Computed properties of CaSn2AsBi (P3m1)

CaSn2AsBi was built from CaMg2SbBi (P3m1; itself made from CaMg2Bi2 by substitution) by replacing Sb by As, then replacing Mg by Sn.

The geometry is from PBEsol (GPAW, 550 eV cutoff) under symmetry constraints. Values from the machine-learned potential PET-OMAD-S follow a separate relaxation.

Computing times, on virtual CPUs of a shared server
Method | k-points | One run
PBEsol (GPAW) | 10×10×5 | 3.1 min on 2 CPUs
PET-OMAD-S | n/a | 1.2 s on 1 CPU
One run is the wall time to compute the 5-atom cell from scratch, at fixed geometry with those k-points, plus any analysis of its bands, orbitals and charges, which differs between methods.

The cell's proportions changed by 27% as it relaxed. A machine-learned potential finds that this structure, once disturbed, distorts and gains at least 56 meV per atom. The density of states is a broadened average over interpolated bands, and can be 20% or more from the value at the Fermi level itself.

data_CaSn2AsBi
_symmetry_space_group_name_H-M 'P3m1'
_symmetry_Int_Tables_number 156
_cell_length_a 5.148
_cell_length_b 5.148
_cell_length_c 6.535
_cell_angle_alpha 90
_cell_angle_beta 90
_cell_angle_gamma 120
loop_
_atom_site_label
_atom_site_fract_x
_atom_site_fract_y
_atom_site_fract_z
Sn1 0.6667 0.3333 0.2952
Sn2 0.3333 0.6667 0.6624
Ca1 0 0 0.0307
As1 0.3333 0.6667 0.2408
Bi1 0.6667 0.3333 0.7708

Method | Formation energy (eV/atom) | Volume per atom (Å³) | Density of states at E_F (states/eV per atom)
PBEsol | −0.237 | 30.00 | 0.58
PET-OMAD-S | −0.261 | 29.73 | n/a

It has no band gap in PBEsol.

At 0 K, PET-OMAD-S finds almost no stiffness against one strain.